Relaxed structures: Pb3Sn2S4Se

Films of Pb3Sn2S4Se were cut with (100) or (110) faces. Each has the bulk's composition, and bare surfaces. The in-plane lattice was held at the bulk's, and all atoms relaxed.

The (100) surface of Pb3Sn2S4Se (I4mm), 8.3 Å film, relaxed in PBEsol:
40
Lattice="29.3883 0 0 0 4.1532 0 0 0 19.2298" pbc="T T F"
Se 5.764 2.077 5.819
Pb 2.864 2.077 5.87
Pb 9.123 2.077 5.905
S 11.793 2.077 6.467
Sn 15.011 2.077 6.643
Pb 26.422 2.077 6.692
S 29.213 2.077 6.713
Sn 20.726 2.077 7.17
S 17.564 2.077 7.304
S 23.39 2.077 7.349
S 2.857 0 7.606
Sn 5.865 0 7.645
S 8.653 0 7.603
Pb 11.756 0 8.227
Sn 0.09 0 8.341
S 14.573 0 8.259
S 26.532 0 8.436
Se 20.526 0 9.004
Pb 17.512 0 9.066
Pb 23.648 0 9.105
Pb 8.954 2.077 10.125
Pb 2.817 2.077 10.164
Se 5.832 2.077 10.226
S 11.838 2.077 10.794
Sn 14.785 2.077 10.889
Pb 26.45 2.077 11.003
S 29.267 2.077 10.971
S 17.551 2.077 11.624
Sn 20.559 2.077 11.585
S 23.347 2.077 11.627
S 2.869 0 11.925
S 8.696 0 11.881
Sn 6.032 0 12.06
Pb 11.728 0 12.537
S 14.519 0 12.517
Sn 0.317 0 12.587
S 26.487 0 12.762
Pb 23.817 0 13.325
Pb 17.558 0 13.36
Se 20.458 0 13.411

The (110) surface of Pb3Sn2S4Se (I4mm), 11.7 Å film, relaxed in PBEsol:
40
Lattice="14.9848 -0.0003 0 -1.151 5.7596 0 0 0 21.8103" pbc="T T F"
Pb 2.955 0.591 6.495
Sn 8.777 1.754 6.516
Sn -0.486 2.898 6.545
Pb 5.156 4.025 6.519
Se 8.048 4.603 6.52
Pb 11.042 5.201 6.501
S 5.716 1.142 6.629
S 11.443 2.287 6.634
S 2.19 3.432 6.614
S 0.002 0 6.713
S -0.564 2.882 9.115
S 2.754 0.55 9.22
S 5.172 4.028 9.22
S 10.876 5.168 9.207
Sn 0.029 0.006 9.28
Pb 5.725 1.144 9.344
Se 8.624 1.723 9.251
Sn 8.125 4.618 9.266
Pb 11.61 2.32 9.365
Pb 2.326 3.46 9.36
Pb 11.035 5.2 12.446
Pb 2.901 0.58 12.451
Sn 8.7 1.739 12.544
Sn -0.546 2.886 12.53
Pb 5.149 4.024 12.466
S 5.748 1.149 12.59
S 11.451 2.288 12.604
S 2.178 3.43 12.59
Se 8.048 4.603 12.56
S 0.011 0.002 12.695
S -0.574 2.88 15.098
S 2.765 0.553 15.197
S 5.141 4.022 15.181
S 10.868 5.167 15.176
Sn 0.09 0.018 15.265
Pb 5.731 1.145 15.291
Se 8.624 1.723 15.29
Pb 11.617 2.322 15.31
Pb 2.38 3.47 15.316
Sn 8.202 4.634 15.295
